Crystal record: Ge3Sn3S4Se2 (P3m1)

This crystal was modelled from Pb3Sn3S4Se2 (P3m1; itself made from PbS by substitution) by replacing Pb by Ge.

PBEsol: plane-wave DFT (our DFT code), gave the structure
PET-OMat-S: machine-learned potential, relaxed for itself
LDA: plane-wave DFT (VASP), relaxed for itself

Computing times, on virtual CPUs of a shared AMD EPYC server
Method | k-points | One run
PBEsol (our DFT code) | 10×10×2 | 57 s on 1 CPU
LDA (VASP) | 10×10×2 | not given
mBEEF (VASP) | 10×10×2 | not given
HSE06 (VASP) | 10×10×2 | not given
PET-OMat-S | n/a | under 1 s on 1 CPU
One run is the wall time to compute the 12-atom cell from scratch, at fixed geometry with those k-points, plus any analysis of its bands, orbitals and charges, which differs between methods. HSE06 (VASP) takes its exact exchange from every second k-point along each axis.

A machine-learned potential finds that this structure, once disturbed, distorts and gains at least 19 meV per atom. The formation energy's elemental references include the S8 molecule.

Property | PBEsol | PET-OMat-S | LDA
Formation energy (eV/atom) | −0.348 | −0.309 | −0.398
Volume per atom (Å³) | 22.21 | 24.13 | 21.76
Bulk modulus (GPa) | n/a | 35 | n/a
Highest TO phonon at Γ (cm⁻¹) | 243 | 247 | n/a

It has no band gap in PBEsol. r2SCAN in our DFT code has no result, as its relaxation didn't settle in 14 steps.

The polar vibrations of monochalcogenides of Ge, Sn or Pb are sensitive to the pseudopotential, the basis and, with a narrow gap or none, the k-mesh. Under one functional, two programs can differ on them by tens of cm⁻¹, and even on whether the cell is stable, so a difference between methods needn't come from the functional. At 0 K, PBEsol finds it unstable, with imaginary vibration at the zone centre (down to 57i cm⁻¹).

The crystal is trigonal (P3m1). Its primitive cell in extended XYZ format, in Å:
12
Lattice="0 3.4161 1.9723 0 -3.4161 1.9723 19.7798 0 0" pbc="T T T"
S 2.031 1.139 1.972
S 4.981 0 0
S 7.945 -1.139 1.972
S 14.635 0 0
Se 11.046 1.139 1.972
Se 18.249 -1.139 1.972
Sn 0.464 0 0
Sn 13.059 -1.139 1.972
Sn 16.522 1.139 1.972
Ge 3.663 -1.139 1.972
Ge 6.62 1.139 1.972
Ge 9.574 0 0

Sn has 3 S at 2.76 to 2.96 and 3 Se at 2.86 to 3.04 Å.